Crystal record: HfTaSe2S2 (P2/m)

HfTaSe2S2 was built from HfTaSe4 (P2/m; itself made from HfSe2 by substitution) by making a 2 + 2 superlattice of Se and S (100) planes ({0001} on the underlying hexagonal axes).

VASP relaxed the cell in PBE+D3(BJ), with PBE PAW potentials (S, Se, Hf_pv, Ta_pv), a 450 eV cutoff, Gaussian smearing of 0.1 eV.

Computing times, on virtual CPUs of a shared server
Method | k-points | One run
PBE+D3(BJ) (VASP) | 9×5×3 | 3.6 min on 4 CPUs
One run is the wall time to compute the 12-atom cell from scratch, at fixed geometry with those k-points, plus any analysis of its bands, orbitals and charges, which differs between methods.

The density of states is a broadened average over interpolated bands, and can be 20% or more from the value at the Fermi level itself. The formation energy's elemental references include the S8 molecule.

The crystal is monoclinic, P2/m (No. 10), with a = 6.095 Å, b = 3.501 Å, c = 11.864 Å, β = 90.1°. Its sites are S 2n (0.176, 1/2, 0.1144), 2m (0.658, 0, 0.1166); Se 2n (0.172, 1/2, 0.6200), 2m (0.336, 0, 0.3798); Hf 2m (0.000, 0, 0.7634); Ta 2n (0.500, 1/2, 0.2405).

Property | PBE+D3(BJ)
Formation energy (eV/atom) | −1.213
Volume per atom (Å³) | 21.10
Density of states within 0.4 eV of E_F (states/eV per atom) | 0.36

It has no band gap in PBE+D3(BJ).